Computed properties of Ti2TaSi5Ge (P1)

Ti2TaSi5Ge was built from Ti2TaGe6 (C222) by replacing 83.3% of the Ge by Si in an ordered pattern.

Method
r2SCAN: meta-GGA DFT (our DFT code), gave the structure
HSE06: hybrid DFT (our DFT code), relaxed for itself
PBEsol: plane-wave DFT (our DFT code), relaxed for itself

Computing times, on virtual CPUs of a shared AMD EPYC server
Method | k-points | One run
r2SCAN (our DFT code) | 8×8×5 | 2.7 min on 1 CPU
PBEsol (our DFT code) | 8×8×5 | 2 min on 1 CPU
OFR2 (VASP) | 8×8×5 | not given
r2SCAN+D3(BJ) (our DFT code) | 8×8×5 | 81 s on 1 CPU
HSE06 (our DFT code) | 8×8×5 | 1.7 min on 6 CPUs
HSE03 (our DFT code) | 8×8×5 | 94 s on 6 CPUs
PBEsol+DMFT (w2dynamics) | 8×8×6 | not given
One run is the wall time to compute the 9-atom cell from scratch, at fixed geometry with those k-points, plus any analysis of its bands, orbitals and charges, which differs between methods. DMFT's k-points and times are for primitive cells, which can have fewer atoms, and one run covers its bands and all the iterations of its loop.

HSE06 tends to make a metal's bands too wide and its moments too large, so a GGA is often nearer to measurement. The density of states is a broadened average over interpolated bands, and can be 20% or more from the value at the Fermi level itself.

Structure
data_Ti2TaSi5Ge
_symmetry_space_group_name_H-M 'P1'
_symmetry_Int_Tables_number 1
_cell_length_a 4.753
_cell_length_b 4.759
_cell_length_c 6.6
_cell_angle_alpha 90.04
_cell_angle_beta 90.04
_cell_angle_gamma 119.79
loop_
_atom_site_label
_atom_site_fract_x
_atom_site_fract_y
_atom_site_fract_z
Ti1 0.9997 0.4991 0.6683
Ti2 0.5016 0.9994 0.3301
Si1 0.3369 0.6633 0.9991
Si2 0.6683 0.3401 0.0042
Si3 0.1803 0.3498 0.3317
Si4 0.8173 0.6557 0.3365
Ge1 0.341 0.1761 0.6631
Si5 0.6568 0.8176 0.6645
Ta1 0.998 0.9989 0.0025

Stability
At 0 K, PBEsol finds no imaginary vibration at the zone centre. Its r2SCAN energy of mixing from Ti2TaGe6 and Ti2TaSi6 in the C222 structure is +10 meV/atom.

Properties
Property | r2SCAN | HSE06 | PBEsol
Formation energy (eV/atom) | −0.476 | −0.536 | −0.612
Volume per atom (Å³) | 14.40 | 14.31 | 14.23
Bulk modulus (GPa) | 161 | n/a | 164
Density of states within 0.4 eV of E_F (states/eV per atom) | 0.29 | 0.24 | 0.32
Shear modulus (GPa) | 139 | n/a | 136

It has no band gap in r2SCAN, and the states at the Fermi level are mainly Ti d and Si p. It has none in HSE06 or HSE03 either. Dynamical mean-field theory (PBEsol+DMFT in w2dynamics; U = 3.7 eV and J = 0.57 eV on Ti d) describes the paramagnet at 600 K. Such results depend on U and J. The paramagnet is a Fermi liquid. It has a mass enhancement of 1.1 and no large unscreened d moment.